Triclinic AlGa2PAs2 from first principles

AlGa2PAs2 was modelled from Ga3PAs2 (P3m1; itself made from GaAs by substitution) by replacing 33.3% of the Ga by Al in an ordered pattern.

VASP relaxed the cell in PBEsol, with PBE PAW potentials (Al, P, Ga_d, As), a 450 eV cutoff, Gaussian smearing of 0.02 eV. That geometry also served for the hybrid HSE06@PBE (GPAW).

Computing times, on virtual CPUs of a shared server
Method | k-points | One run
PBEsol (VASP) | 3×3×2 | not given
r2SCAN (GPAW) | 3×3×2 | 3.9 min on 2 CPUs
HSE06@PBE (GPAW) | 2×2×1 | 56 s on 2 CPUs
One run is the wall time to compute the 18-atom cell from scratch, at fixed geometry with those k-points, plus any analysis of its bands, orbitals and charges, which differs between methods.

The formation energy's elemental references include orthorhombic P.

The crystal is triclinic (P1). Its primitive cell in extended XYZ format, in Å:
18
Lattice="0 -6.8509 -0.0001 5.9332 3.4254 0.0001 0.0001 0.0001 9.6884" pbc="T T T"
P 3.95 -4.57 0.807
P 1.983 -1.145 0.797
P 5.933 -1.137 0.807
Al 5.932 -3.423 0.069
Al 5.932 1.145 6.453
Al 1.979 -1.144 3.16
Ga 3.957 0.001 0.062
Ga 1.979 -3.43 0.062
Ga 3.958 -2.285 6.46
Ga 1.977 -5.708 6.46
Ga 3.951 -4.567 3.166
Ga 0 -4.567 3.167
As 0 -6.848 7.303
As 3.955 0 7.298
As 1.979 -3.426 7.298
As 5.931 1.141 4.005
As 3.957 -2.285 4.012
As 1.977 -5.708 4.012

At 0 K, the machine-learned potential PET-MAD-S 1.6 finds no imaginary vibration in a supercell of 72 atoms. Its PBEsol energy of mixing from Ga3PAs2 and Al3PAs2 in the P3m1 structure is +3 meV/atom.

Method | Band gap (eV) | Formation energy (eV/atom) | Volume per atom (Å³)
PBEsol | 1.19 | −0.376 | 21.88
HSE06@PBE | 2.04 | n/a | n/a

In PBEsol the gap is direct in this ordered cell; the valence edge is mainly As p; the conduction edge is mainly Ga s and P s. The machine-learned potential PET-MAD-S 1.6 disagrees on the formation energy, giving −0.522 eV/atom.